Relaxed structures: BaTe3

In BaTe3, every Te atom was replaced by S or Se. Each began in the structure of BaTe3, and the atoms and the lattice relaxed within its symmetry.

BaTe3 (P-421m), relaxed in LDA (VASP):
{"group": "P-42_1m", "cell": {"a": 7.795, "c": 4.232}, "sites": [["Ba", "2a", 0, 0, 0], ["Te", "2c", 0, 0.5, 0.9654], ["Te", "4e", 0.1962, 0.6962, 0.4984]]}

BaS3 (P-421m), relaxed in LDA (VASP):
{"group": "P-42_1m", "cell": {"a": 6.716, "c": 4.044}, "sites": [["Ba", "2a", 0, 0, 0], ["S", "2c", 0, 0.5, 0.7955], ["S", "4e", 0.1827, 0.6827, 0.5145]]}

BaSe3 (P-421m), relaxed in LDA (VASP):
{"group": "P-42_1m", "cell": {"a": 7.145, "c": 4.076}, "sites": [["Ba", "2a", 0, 0, 0], ["Se", "2c", 0, 0.5, 0.8455], ["Se", "4e", 0.1935, 0.6935, 0.5049]]}

BaSe3 (P-421m), held on the lattice of BaTe3, relaxed in PBEsol (our DFT code):
{"group": "P-42_1m", "cell": {"a": 7.872, "c": 4.255}, "sites": [["Ba", "2a", 0, 0, 0], ["Se", "2c", 0, 0.5, 0.8249], ["Se", "4e", 0.1824, 0.6824, 0.5197]]}

BaSe3 (P-421m), held on the lattice of BaTe3, relaxed in LDA (VASP):
{"group": "P-42_1m", "cell": {"a": 7.795, "c": 4.231}, "sites": [["Ba", "2a", 0, 0, 0], ["Se", "2c", 0, 0.5, 0.8189], ["Se", "4e", 0.1838, 0.6838, 0.5109]]}

BaSe3 (P-421m), held on the lattice of BaTe3, relaxed in r2SCAN (our DFT code):
{"group": "P-42_1m", "cell": {"a": 8.043, "c": 4.478}, "sites": [["Ba", "2a", 0, 0, 0], ["Se", "2c", 0, 0.5, 0.843], ["Se", "4e", 0.1794, 0.6794, 0.5607]]}
